Relaxed structures: RhBr3

In RhBr3, every Rh atom was replaced by Co, Ru or Bi. Each began in the structure of RhBr3, and the atoms and the lattice relaxed within its symmetry.

RhBr3 (C2/m), relaxed in r2SCAN+rVV10 (our DFT code):
{"group": "C2/m", "cell": {"a": 6.297, "b": 10.908, "c": 6.337, "beta": 108.15}, "sites": [["Br", "4i", 0.2235, 0, 0.2348], ["Br", "8j", 0.2472, 0.3254, 0.2325], ["Rh", "4g", 0, 0.1666, 0]]}

RhBr3 (C2/m), relaxed in vdW-DF2 (VASP):
{"group": "C2/m", "cell": {"a": 6.565, "b": 11.371, "c": 6.554, "beta": 108.18}, "sites": [["Br", "4i", 0.2232, 0, 0.2365], ["Br", "8j", 0.2471, 0.3253, 0.2336], ["Rh", "4g", 0, 0.1666, 0]]}

RhBr3 (C2/m), relaxed in rev-vdW-DF2 (CP2K):
{"group": "C2/m", "cell": {"a": 6.364, "b": 11.03, "c": 6.358, "beta": 108.04}, "sites": [["Br", "4i", 0.2247, 0, 0.2364], ["Br", "8j", 0.2461, 0.3259, 0.2344], ["Rh", "4g", 0, 0.1665, 0]]}

BiBr3 (C2/m), relaxed in vdW-DF2 (VASP):
{"group": "C2/m", "cell": {"a": 7.411, "b": 12.826, "c": 7.008, "beta": 110.44}, "sites": [["Bi", "4g", 0, 0.1663, 0], ["Br", "4i", 0.2417, 0, 0.2644], ["Br", "8j", 0.2462, 0.1699, 0.7437]]}

BiBr3 (C2/m), relaxed in rev-vdW-DF2 (CP2K):
{"group": "C2/m", "cell": {"a": 7.255, "b": 12.558, "c": 6.837, "beta": 110.46}, "sites": [["Bi", "4g", 0, 0.1664, 0], ["Br", "4i", 0.245, 0, 0.2667], ["Br", "8j", 0.2461, 0.1688, 0.7403]]}

CoBr3 (C2/m), held on the lattice of RhBr3, relaxed in r2SCAN+rVV10 (our DFT code):
{"group": "C2/m", "cell": {"a": 6.296, "b": 10.907, "c": 6.337, "beta": 108.16}, "sites": [["Br", "4i", 0.206, 0, 0.2236], ["Br", "8j", 0.2495, 0.1814, 0.7787], ["Co", "4g", 0, 0.1667, 0]]}

CoBr3 (C2/m), held on the lattice of RhBr3, relaxed in rVV10 (our DFT code):
{"group": "C2/m", "cell": {"a": 6.4, "b": 11.089, "c": 6.307, "beta": 108.29}, "sites": [["Br", "4i", 0.2074, 0, 0.2285], ["Br", "8j", 0.2498, 0.1809, 0.7744], ["Co", "4g", 0, 0.1667, 0]]}
